Relaxed structures: AlIn3O6

Biaxial strain was applied to AlIn3O6 in the (10-10) plane. Positive strain is tensile. The atoms and the rest of the lattice relaxed, so that the only stress is the imposed one.

AlIn3O6 (R3), -1% biaxial strain in the (10-10) plane, relaxed in PBE (VASP):
10
Lattice="2.6687 -4.7088 1.5758 -2.6692 -4.7088 1.5767 0.0005 -4.7021 -3.1321" pbc="T T T"
O -0.695 -8.137 -1.782
O 0.987 -5.896 -1.758
In -0.006 -12.13 0.025
In -0.005 -9.071 0.004
O -1.999 -5.904 0.021
In 0.006 -5.157 0.015
Al 0 -2.129 -0.003
O 1.872 -8.136 0.292
O -1.167 -8.138 1.522
O 1.008 -5.901 1.765

AlIn3O6 (R3), -2% biaxial strain in the (10-10) plane, relaxed in PBE (VASP):
10
Lattice="2.6415 -4.6631 1.5945 -2.6424 -4.6631 1.596 0.0009 -4.6508 -3.1537" pbc="T T T"
O -0.683 -8.055 -1.792
O 0.975 -5.83 -1.766
In -0.013 -12.02 0.047
In -0.01 -8.975 0.006
O -1.983 -5.844 0.029
In 0.013 -5.116 0.028
Al 0 -2.104 -0.006
O 1.854 -8.052 0.307
O -1.15 -8.054 1.543
O 0.997 -5.837 1.789

AlIn3O6 (R3), -3% biaxial strain in the (10-10) plane, relaxed in PBE (VASP):
10
Lattice="2.6142 -4.6178 1.6146 -2.6158 -4.6178 1.6172 0.0015 -4.599 -3.1762" pbc="T T T"
O -0.671 -7.972 -1.802
O 0.962 -5.764 -1.774
In -0.016 -8.879 0.009
O -1.968 -5.784 0.038
In 0.021 -5.075 0.042
Al 0 -2.079 -0.009
In -0.02 -11.911 0.071
O 1.836 -7.968 0.323
O -1.132 -7.971 1.567
O 0.988 -5.771 1.814

AlIn3O6 (R3), -3% biaxial strain in the (10-10) plane, other dimensions held, relaxed in PBE (VASP):
10
Lattice="2.615 -4.6115 1.5565 -2.615 -4.6115 1.5565 0 -4.6115 -3.1129" pbc="T T T"
O -0.67 -7.975 -1.783
O 0.962 -5.77 -1.761
In -0.011 -11.909 0.012
In -0.008 -8.888 -0.013
O -1.973 -5.775 0.013
In 0.012 -5.076 0.011
Al 0.001 -2.083 -0.008
O 1.832 -7.965 0.288
O -1.138 -7.963 1.49
O 0.993 -5.766 1.751
